Crystal record: Ta2WVC4 (Cmmm)

This crystal was modelled from Ta2WTiC4 (Cmmm; itself made from TaC by substitution) by replacing Ti by V.

Method
r2SCAN: meta-GGA DFT (our DFT code), gave the structure
PBEsol: plane-wave DFT (our DFT code), relaxed for itself
MACE-MPA-0: machine-learned potential, relaxed for itself

Computing times, on virtual CPUs of a shared AMD EPYC server
Method | k-points | One run
r2SCAN (our DFT code) | 7×7×11 | 40 s on 1 CPU
r2SCAN (VASP) | 7×7×11 | not given
PBEsol (our DFT code) | 7×7×11 | 36 s on 1 CPU
OFR2 (VASP) | 7×7×11 | not given
LAK (VASP) | 7×7×11 | not given
HSE06 (our DFT code) | 6×6×9 | 36 s on 4 CPUs
MACE-MPA-0 | n/a | under 1 s on 1 CPU
One run is the wall time to compute the 8-atom cell from scratch, at fixed geometry with those k-points, plus any analysis of its bands, orbitals and charges, which differs between methods.

A machine-learned potential finds that this structure, once disturbed, distorts and gains at least 12 meV per atom. The formation energy's elemental references include diamond-cubic C. The density of states is a broadened average over interpolated bands, and can be 20% or more from the value at the Fermi level itself.

Structure
data_Ta2WVC4
_symmetry_space_group_name_H-M 'Cmmm'
_symmetry_Int_Tables_number 65
_cell_length_a 6.189
_cell_length_b 8.748
_cell_length_c 3.09
_cell_angle_alpha 90
_cell_angle_beta 90
_cell_angle_gamma 90
loop_
_atom_site_label
_atom_site_fract_x
_atom_site_fract_y
_atom_site_fract_z
C1 0.2541 0 0
C2 0 0.2525 0.5
V1 0 0.5 0.5
Ta1 0.25 0.25 0
W1 0 0 0.5

Properties
Formation energy (eV/atom): r2SCAN gives −0.448, PBEsol gives −0.413, MACE-MPA-0 gives −0.392
Volume per atom (Å³): r2SCAN gives 10.46, PBEsol gives 10.29, MACE-MPA-0 gives 10.50
Bulk modulus (GPa): PBEsol gives 344, MACE-MPA-0 gives 353
Density of states at E_F (states/eV per atom): r2SCAN gives 0.43, PBEsol gives 0.43
Shear modulus (GPa): PBEsol gives 226, MACE-MPA-0 gives 177

It has no band gap in r2SCAN, and the states at the Fermi level are mainly V d, Ta d and W d. It has none in HSE06 either.

Stability
At 0 K, PBEsol finds it unstable, with imaginary vibration at the zone centre (down to 133i cm⁻¹).